Trigonal CoPt2Ni from first principles

The starting structure is that of Ni (Fm-3m), with 1/2 of the Ni replaced by Pt and 1/4 of the Ni replaced by Co in one ordered arrangement.

Method
Structure relaxed by PBEsol in the program VASP. Relaxed separately: the machine-learned potential PET-OMat-S.

Computing times, on virtual CPUs of a shared server
Method | k-points | One run
PBEsol (VASP) | 17×17×17 | 2.9 min on 8 CPUs
SCAN (VASP) | 17×17×17 | 20 min on 12 CPUs
PET-OMat-S | n/a | under 1 s on 1 CPU
One run is the wall time to compute the 4-atom cell from scratch, at fixed geometry with those k-points, plus any analysis of its bands, orbitals and charges, which differs between methods.

The plasma energy is the unscreened one, from the bands' slopes on the Fermi surface, which was sampled on a fine grid of its own, and not on the k-mesh. It is not the plasmon's energy, which is shifted by transitions between bands. Among metals that have been measured, Drude fits to optical data mostly come within 10% of such values for simple and noble metals. They are up to about 40% lower for transition metals and their compounds, and lower still for strongly correlated ones. The mean over directions is a root mean square, and can be far from the value in any one direction: here the values in the basal plane and along c differ by a factor of up to 1.5. Spin-orbit coupling can matter with Pt: in tests on metals with 5d elements, it lowered the plasma energy by 5% typically and 17% at most. Bulk CoPt2Ni was computed with parallel spins. At its relaxed geometry under PBEsol, one antiparallel start ends about 150 meV per magnetic atom higher, and no other order was tried.

Structure
Trigonal, R-3m (No. 166, hexagonal axes), with a = 2.670 Å, c = 25.315 Å
Co 3a (0, 0, 0)
Ni 3b (0, 0, 1/2)
Pt 6c (0, 0, 0.2504)

Properties
Method | Formation energy (eV/atom) | Spin moment per atom (μB) | Volume per atom (Å³) | Drude plasma energy (mean over directions), in eV
PBEsol | −0.041 | 0.76 | 13.02 | 6.59
PET-OMat-S | −0.056 | n/a | 13.51 | n/a

It has no band gap in PBEsol, and the states at the Fermi level are mainly Ni d, Pt d and Co d. In Quantum ESPRESSO, PBEsol converged to another spin state.

Experiment
A sample of this composition has been made, with a cell that fits P4/mmm (Woolley et al., 1960).

Stability
At 0 K, PET-OMat-S finds no imaginary vibration in a supercell of 64 atoms.